Relaxed structures: Cd7S5SeTe

Hydrostatic pressure was applied to Cd7S5SeTe. The atoms and the lattice relaxed at each pressure.

Cd7S5SeTe (R3m), at 1.5 GPa, relaxed in r2SCAN (VASP):
{"group": "R3m", "cell": {"a": 3.912, "c": 67.682}, "sites": [["Cd", "3a", 0, 0, 0.1448], ["Cd", "3a", 0, 0, 0.2845], ["Cd", "3a", 0, 0, 0.4326], ["Cd", "3a", 0, 0, 0.5725], ["Cd", "3a", 0, 0, 0.7087], ["Cd", "3a", 0, 0, 0.8604], ["Cd", "3a", 0, 0, 0.9965], ["S", "3a", 0, 0, 0.2164], ["S", "3a", 0, 0, 0.3531], ["S", "3a", 0, 0, 0.6409], ["S", "3a", 0, 0, 0.7881], ["S", "3a", 0, 0, 0.9286], ["Se", "3a", 0, 0, 0.5023], ["Te", "3a", 0, 0, 0.0706]]}

Cd7S5SeTe (R3m), at 1.5 GPa, relaxed in PBEsol (Quantum ESPRESSO):
{"group": "R3m", "cell": {"a": 3.865, "c": 67.283}, "sites": [["Cd", "3a", 0, 0, 0.145], ["Cd", "3a", 0, 0, 0.2844], ["Cd", "3a", 0, 0, 0.433], ["Cd", "3a", 0, 0, 0.5725], ["Cd", "3a", 0, 0, 0.7082], ["Cd", "3a", 0, 0, 0.8606], ["Cd", "3a", 0, 0, 0.9962], ["S", "3a", 0, 0, 0.2165], ["S", "3a", 0, 0, 0.3531], ["S", "3a", 0, 0, 0.6408], ["S", "3a", 0, 0, 0.7881], ["S", "3a", 0, 0, 0.9286], ["Se", "3a", 0, 0, 0.5024], ["Te", "3a", 0, 0, 0.0706]]}

Cd7S5SeTe (R3m), at 3 GPa, relaxed in r2SCAN (VASP):
{"group": "R3m", "cell": {"a": 3.89, "c": 67.277}, "sites": [["Cd", "3a", 0, 0, 0.0035], ["Cd", "3a", 0, 0, 0.1396], ["Cd", "3a", 0, 0, 0.2913], ["Cd", "3a", 0, 0, 0.4275], ["Cd", "3a", 0, 0, 0.5675], ["Cd", "3a", 0, 0, 0.7155], ["Cd", "3a", 0, 0, 0.8552], ["S", "3a", 0, 0, 0.0714], ["S", "3a", 0, 0, 0.2119], ["S", "3a", 0, 0, 0.3591], ["S", "3a", 0, 0, 0.6469], ["S", "3a", 0, 0, 0.7836], ["Se", "3a", 0, 0, 0.4977], ["Te", "3a", 0, 0, 0.9294]]}

Cd7S5SeTe (R3m), at 3 GPa, relaxed in PBEsol (Quantum ESPRESSO):
{"group": "R3m", "cell": {"a": 3.843, "c": 66.901}, "sites": [["Cd", "3a", 0, 0, 0.145], ["Cd", "3a", 0, 0, 0.2844], ["Cd", "3a", 0, 0, 0.4329], ["Cd", "3a", 0, 0, 0.5725], ["Cd", "3a", 0, 0, 0.7083], ["Cd", "3a", 0, 0, 0.8606], ["Cd", "3a", 0, 0, 0.9962], ["S", "3a", 0, 0, 0.2165], ["S", "3a", 0, 0, 0.353], ["S", "3a", 0, 0, 0.6408], ["S", "3a", 0, 0, 0.7881], ["S", "3a", 0, 0, 0.9286], ["Se", "3a", 0, 0, 0.5024], ["Te", "3a", 0, 0, 0.0706]]}

Cd7S5SeTe (R3m), at 4.5 GPa, relaxed in r2SCAN (VASP):
{"group": "R3m", "cell": {"a": 3.869, "c": 66.919}, "sites": [["Cd", "3a", 0, 0, 0.1447], ["Cd", "3a", 0, 0, 0.2845], ["Cd", "3a", 0, 0, 0.4325], ["Cd", "3a", 0, 0, 0.5725], ["Cd", "3a", 0, 0, 0.7087], ["Cd", "3a", 0, 0, 0.8604], ["Cd", "3a", 0, 0, 0.9965], ["S", "3a", 0, 0, 0.2164], ["S", "3a", 0, 0, 0.3531], ["S", "3a", 0, 0, 0.6409], ["S", "3a", 0, 0, 0.7881], ["S", "3a", 0, 0, 0.9286], ["Se", "3a", 0, 0, 0.5023], ["Te", "3a", 0, 0, 0.0706]]}

Cd7S5SeTe (R3m), at 4.5 GPa, relaxed in PBEsol (Quantum ESPRESSO):
{"group": "R3m", "cell": {"a": 3.822, "c": 66.551}, "sites": [["Cd", "3a", 0, 0, 0.145], ["Cd", "3a", 0, 0, 0.2844], ["Cd", "3a", 0, 0, 0.4329], ["Cd", "3a", 0, 0, 0.5725], ["Cd", "3a", 0, 0, 0.7083], ["Cd", "3a", 0, 0, 0.8606], ["Cd", "3a", 0, 0, 0.9962], ["S", "3a", 0, 0, 0.2165], ["S", "3a", 0, 0, 0.353], ["S", "3a", 0, 0, 0.6408], ["S", "3a", 0, 0, 0.7881], ["S", "3a", 0, 0, 0.9286], ["Se", "3a", 0, 0, 0.5024], ["Te", "3a", 0, 0, 0.0706]]}

Cd7S5SeTe (R3m), at 6 GPa, relaxed in r2SCAN (VASP):
{"group": "R3m", "cell": {"a": 3.849, "c": 66.585}, "sites": [["Cd", "3a", 0, 0, 0.0034], ["Cd", "3a", 0, 0, 0.1396], ["Cd", "3a", 0, 0, 0.2913], ["Cd", "3a", 0, 0, 0.4275], ["Cd", "3a", 0, 0, 0.5675], ["Cd", "3a", 0, 0, 0.7155], ["Cd", "3a", 0, 0, 0.8553], ["S", "3a", 0, 0, 0.0714], ["S", "3a", 0, 0, 0.2119], ["S", "3a", 0, 0, 0.3591], ["S", "3a", 0, 0, 0.6469], ["S", "3a", 0, 0, 0.7836], ["Se", "3a", 0, 0, 0.4977], ["Te", "3a", 0, 0, 0.9294]]}

Cd7S5SeTe (R3m), at 6 GPa, relaxed in PBEsol (Quantum ESPRESSO):
{"group": "R3m", "cell": {"a": 3.803, "c": 66.227}, "sites": [["Cd", "3a", 0, 0, 0.0037], ["Cd", "3a", 0, 0, 0.1394], ["Cd", "3a", 0, 0, 0.2917], ["Cd", "3a", 0, 0, 0.4275], ["Cd", "3a", 0, 0, 0.5671], ["Cd", "3a", 0, 0, 0.7156], ["Cd", "3a", 0, 0, 0.8551], ["S", "3a", 0, 0, 0.0714], ["S", "3a", 0, 0, 0.2118], ["S", "3a", 0, 0, 0.3592], ["S", "3a", 0, 0, 0.647], ["S", "3a", 0, 0, 0.7835], ["Se", "3a", 0, 0, 0.4976], ["Te", "3a", 0, 0, 0.9294]]}
